Relaxed structures: AgCu2Sn

Films of AgCu2Sn with (100) faces were cut to different thicknesses. Each has the bulk's composition, and bare surfaces. Indices refer to the conventional cell of the ordered crystal (Pmn21). The in-plane lattice was held at the bulk's, and all atoms relaxed.

The (100) surface of AgCu2Sn (Pmn21), 6.7 Å film, relaxed in PBEsol (GPAW):
12
Lattice="5.5139 0 0 0 5.0239 0 0 0 17.4377" pbc="T T F"
Sn 0.045 3.266 6.28
Ag 4.15 0.723 6.483
Cu 1.374 0.86 6.593
Cu 2.762 3.416 6.578
Sn 2.753 1.736 8.719
Cu 5.508 1.743 8.719
Cu 4.14 4.083 8.719
Ag 1.261 4.276 8.719
Cu 1.374 0.86 10.845
Cu 2.762 3.416 10.86
Ag 4.15 0.723 10.955
Sn 0.045 3.266 11.157
